Relaxed structures: AlNbO4

Films of AlNbO4 with (001) faces were cut to different thicknesses. Each has the bulk's composition, and bare surfaces. Indices refer to the conventional cell of the ordered crystal (C2/m). The in-plane lattice was held at the bulk's, and all atoms relaxed.

The (001) surface of AlNbO4 (C2/m), 6.2 Å film, relaxed in r2SCAN (VASP):
12
Lattice="3.7638 0 0 -1.8819 6.0665 0 0 0 17.473" pbc="T T F"
O 0 0.941 6.436
O 1.882 3.146 6.61
O 0 4.707 6.63
Al 0 2.733 6.856
Nb 1.882 5.243 7.024
O 0 2.673 8.666
O 1.882 5.368 8.807
Nb 0 2.798 10.449
Al 1.882 5.308 10.617
O 1.882 3.333 10.843
O 0 4.895 10.863
O 0 1.033 11.037

The (001) surface of AlNbO4 (C2/m), 12.3 Å film, relaxed in r2SCAN (VASP):
24
Lattice="3.7638 0 0 -1.8819 6.0665 0 0 0 23.6344" pbc="T T F"
O 0 0.939 6.43
O 1.882 3.174 6.549
O 0 4.727 6.676
Al 0 2.747 6.798
Nb 1.882 5.259 7.064
O 0 2.652 8.596
O 1.882 5.382 8.855
Nb 0 2.786 10.38
O 1.882 3.309 10.573
Al 1.882 5.242 10.704
O 0 4.894 10.938
O 0 1.004 10.967
O 0 2.945 12.668
O 1.882 5.122 12.697
Al 0 4.774 12.93
O 1.882 0.64 13.062
Nb 0 1.163 13.255
O 0 4.633 14.779
O 0 1.297 15.038
Nb 0 4.757 16.57
Al 0 1.202 16.836
O 1.882 5.289 16.958
O 1.882 0.774 17.086
O 0 3.01 17.205

The (001) surface of AlNbO4 (C2/m), 18.5 Å film, relaxed in r2SCAN (VASP):
36
Lattice="3.7638 0 0 -1.8819 6.0665 0 0 0 29.7957" pbc="T T F"
O 0 0.934 6.419
O 1.882 3.169 6.543
O 0 4.722 6.666
Al 0 2.742 6.791
Nb 1.882 5.254 7.054
O 0 2.646 8.589
O 1.882 5.38 8.845
Nb 0 2.779 10.372
O 1.882 3.309 10.565
Al 1.882 5.244 10.693
O 0 4.895 10.927
O 0 1.003 10.96
O 0 2.941 12.662
O 1.882 5.131 12.682
Al 0 4.778 12.895
O 1.882 0.648 13.067
Nb 0 1.167 13.277
O 0 4.623 14.731
O 0 1.3 15.065
Nb 0 4.756 16.519
O 1.882 5.275 16.729
Al 0 1.145 16.901
O 1.882 0.792 17.114
O 0 2.983 17.134
O 0 4.921 18.836
O 0 1.028 18.868
Al 1.882 0.679 19.103
O 1.882 2.614 19.231
Nb 0 3.144 19.423
O 1.882 0.543 20.951
O 0 3.278 21.207
Nb 1.882 0.669 22.742
Al 0 3.182 23.004
O 0 1.202 23.13
O 1.882 2.754 23.253
O 0 4.989 23.377
